Relaxed structures: AlSb

In AlSb, one Al atom in 18 was replaced by Zn or Pb. All runs used one cell of 36 atoms, in which the atoms and the lattice relaxed.

AlSb (P3m1), relaxed in PBEsol (VASP):
{"group": "P3m1", "cell": {"a": 4.351, "c": 7.154}, "sites": [["Al", "1b", "1/3", "2/3", 0.4996], ["Al", "1c", "2/3", "1/3", 0.9996], ["Sb", "1b", "1/3", "2/3", 0.1254], ["Sb", "1c", "2/3", "1/3", 0.6253]]}

AlSb (started in P3m1), relaxed in r2SCAN (VASP):
{"group": "P6_3mc", "cell": {"a": 4.36, "c": 7.18}, "sites": [["Al", "2b", "1/3", "2/3", 0.5006], ["Sb", "2b", "1/3", "2/3", 0.8745]]}

Zn substituting for Al in AlSb (P3m1), 1 in 18, relaxed in PBEsol (VASP):
{"group": "R3m", "cell": {"a": 13.029, "c": 21.443}, "sites": [["Al", "3a", 0, 0, 0.3885], ["Al", "3a", 0, 0, 0.7222], ["Al", "9b", 0.2195, 0.1098, 0.8885], ["Al", "9b", 0.2218, 0.4435, 0.8878], ["Al", "9b", 0.222, 0.444, 0.222], ["Al", "18c", 0.0025, 0.3343, 0.7226], ["Sb", "3a", 0, 0, 0.2638], ["Sb", "3a", 0, 0, 0.5972], ["Sb", "3a", 0, 0, 0.933], ["Sb", "9b", 0.2178, 0.1089, 0.0969], ["Sb", "9b", 0.2219, 0.4439, 0.0971], ["Sb", "9b", 0.222, 0.444, 0.4305], ["Sb", "18c", 0.0007, 0.3338, 0.5976], ["Zn", "3a", 0, 0, 0.055]]}

Zn substituting for Al in AlSb (P3m1), 1 in 18, relaxed in r2SCAN (VASP):
{"group": "R3m", "cell": {"a": 13.061, "c": 21.526}, "sites": [["Al", "3a", 0, 0, 0.0551], ["Al", "3a", 0, 0, 0.3889], ["Al", "9b", 0.2198, 0.1099, 0.5551], ["Al", "9b", 0.2218, 0.4435, 0.5545], ["Al", "9b", 0.222, 0.4441, 0.8887], ["Al", "18c", 0.0022, 0.3342, 0.3892], ["Sb", "3a", 0, 0, 0.264], ["Sb", "3a", 0, 0, 0.599], ["Sb", "3a", 0, 0, 0.9305], ["Sb", "9b", 0.2188, 0.1094, 0.7638], ["Sb", "9b", 0.222, 0.444, 0.7639], ["Sb", "9b", 0.222, 0.444, 0.0972], ["Sb", "18c", 0.0006, 0.3337, 0.2643], ["Zn", "3a", 0, 0, 0.7213]]}

Pb substituting for Al in AlSb (P3m1), 1 in 18, spin-polarized, relaxed in PBEsol (VASP):
{"group": "R3m", "cell": {"a": 13.138, "c": 21.56}, "sites": [["Al", "3a", 0, 0, 0.3882], ["Al", "3a", 0, 0, 0.7222], ["Al", "9b", 0.2209, 0.4418, 0.8911], ["Al", "9b", 0.2209, 0.4419, 0.5536], ["Al", "9b", 0.2221, 0.111, 0.5555], ["Al", "18c", 0.0009, 0.3362, 0.0551], ["Pb", "3a", 0, 0, 0.0569], ["Sb", "3a", 0, 0, 0.2628], ["Sb", "3a", 0, 0, 0.5973], ["Sb", "3a", 0, 0, 0.9204], ["Sb", "9b", 0.2117, 0.4235, 0.7681], ["Sb", "9b", 0.2219, 0.4437, 0.4295], ["Sb", "9b", 0.222, 0.111, 0.4306], ["Sb", "18c", 0.0005, 0.3346, 0.2643]]}

Pb substituting for Al in AlSb (P3m1), 1 in 18, spin-polarized, relaxed in r2SCAN (VASP):
{"group": "R3m", "cell": {"a": 13.167, "c": 21.66}, "sites": [["Al", "3a", 0, 0, 0.0549], ["Al", "3a", 0, 0, 0.3886], ["Al", "9b", 0.2208, 0.4416, 0.5577], ["Al", "9b", 0.221, 0.4419, 0.22], ["Al", "9b", 0.2222, 0.4444, 0.8888], ["Al", "18c", 0.0005, 0.3359, 0.7218], ["Pb", "3a", 0, 0, 0.7233], ["Sb", "3a", 0, 0, 0.2638], ["Sb", "3a", 0, 0, 0.5865], ["Sb", "3a", 0, 0, 0.9297], ["Sb", "9b", 0.2116, 0.4231, 0.4351], ["Sb", "9b", 0.2218, 0.4436, 0.0961], ["Sb", "9b", 0.2222, 0.1111, 0.0973], ["Sb", "18c", 0.0004, 0.3347, 0.9311]]}
